Relaxed structures: Ti3Ta3C4Si2

Biaxial strain was applied to Ti3Ta3C4Si2 in the (0001) plane. Positive strain is tensile. The atoms and the rest of the lattice relaxed, so that the only stress is the imposed one.

Ti3Ta3C4Si2 (P3m1), -1.6% biaxial strain in the (0001) plane, relaxed in PBE:
{"group": "P3m1", "cell": {"a": 3.078, "c": 18.067}, "sites": [["C", "1b", "1/3", "2/3", 0.5711], ["C", "1b", "1/3", "2/3", 0.927], ["C", "1c", "2/3", "1/3", 0.0746], ["C", "1c", "2/3", "1/3", 0.4241], ["Si", "1a", 0, 0, 0.2489], ["Si", "1a", 0, 0, 0.7539], ["Ta", "1a", 0, 0, 0.0008], ["Ta", "1a", 0, 0, 0.4969], ["Ta", "1c", "2/3", "1/3", 0.641], ["Ti", "1b", "1/3", "2/3", 0.1377], ["Ti", "1b", "1/3", "2/3", 0.3602], ["Ti", "1c", "2/3", "1/3", 0.8637]]}

Ti3Ta3C4Si2 (P3m1), -0.8% biaxial strain in the (0001) plane, relaxed in PBE:
{"group": "P3m1", "cell": {"a": 3.103, "c": 17.921}, "sites": [["C", "1b", "1/3", "2/3", 0.5718], ["C", "1b", "1/3", "2/3", 0.9267], ["C", "1c", "2/3", "1/3", 0.0745], ["C", "1c", "2/3", "1/3", 0.4241], ["Si", "1a", 0, 0, 0.249], ["Si", "1a", 0, 0, 0.7535], ["Ta", "1a", 0, 0, 0.0006], ["Ta", "1a", 0, 0, 0.4977], ["Ta", "1c", "2/3", "1/3", 0.6404], ["Ti", "1b", "1/3", "2/3", 0.1377], ["Ti", "1b", "1/3", "2/3", 0.3606], ["Ti", "1c", "2/3", "1/3", 0.8634]]}

Ti3Ta3C4Si2 (P3m1), +0.8% biaxial strain in the (0001) plane, relaxed in PBE:
{"group": "P3m1", "cell": {"a": 3.153, "c": 17.656}, "sites": [["C", "1b", "1/3", "2/3", 0.5727], ["C", "1b", "1/3", "2/3", 0.9262], ["C", "1c", "2/3", "1/3", 0.0743], ["C", "1c", "2/3", "1/3", 0.4242], ["Si", "1a", 0, 0, 0.2491], ["Si", "1a", 0, 0, 0.753], ["Ta", "1a", 0, 0, 0.0002], ["Ta", "1a", 0, 0, 0.4986], ["Ta", "1c", "2/3", "1/3", 0.6401], ["Ti", "1b", "1/3", "2/3", 0.1375], ["Ti", "1b", "1/3", "2/3", 0.3611], ["Ti", "1c", "2/3", "1/3", 0.863]]}

Ti3Ta3C4Si2 (P3m1), +1.6% biaxial strain in the (0001) plane, relaxed in PBE:
{"group": "P3m1", "cell": {"a": 3.178, "c": 17.537}, "sites": [["C", "1b", "1/3", "2/3", 0.573], ["C", "1b", "1/3", "2/3", 0.926], ["C", "1c", "2/3", "1/3", 0.0744], ["C", "1c", "2/3", "1/3", 0.4242], ["Si", "1a", 0, 0, 0.2491], ["Si", "1a", 0, 0, 0.7529], ["Ta", "1a", 0, 0, 0], ["Ta", "1a", 0, 0, 0.4988], ["Ta", "1c", "2/3", "1/3", 0.6401], ["Ti", "1b", "1/3", "2/3", 0.1374], ["Ti", "1b", "1/3", "2/3", 0.3612], ["Ti", "1c", "2/3", "1/3", 0.8629]]}

Ti3Ta3C4Si2 (P3m1), +1.6% biaxial strain in the (0001) plane, other dimensions held, relaxed in PBE:
{"group": "P3m1", "cell": {"a": 3.178, "c": 17.779}, "sites": [["C", "1b", "1/3", "2/3", 0.5728], ["C", "1b", "1/3", "2/3", 0.9263], ["C", "1c", "2/3", "1/3", 0.0738], ["C", "1c", "2/3", "1/3", 0.4249], ["Si", "1a", 0, 0, 0.2491], ["Si", "1a", 0, 0, 0.7525], ["Ta", "1a", 0, 0, 0.499], ["Ta", "1a", 0, 0, 0.9999], ["Ta", "1c", "2/3", "1/3", 0.6396], ["Ti", "1b", "1/3", "2/3", 0.1365], ["Ti", "1b", "1/3", "2/3", 0.3621], ["Ti", "1c", "2/3", "1/3", 0.8634]]}
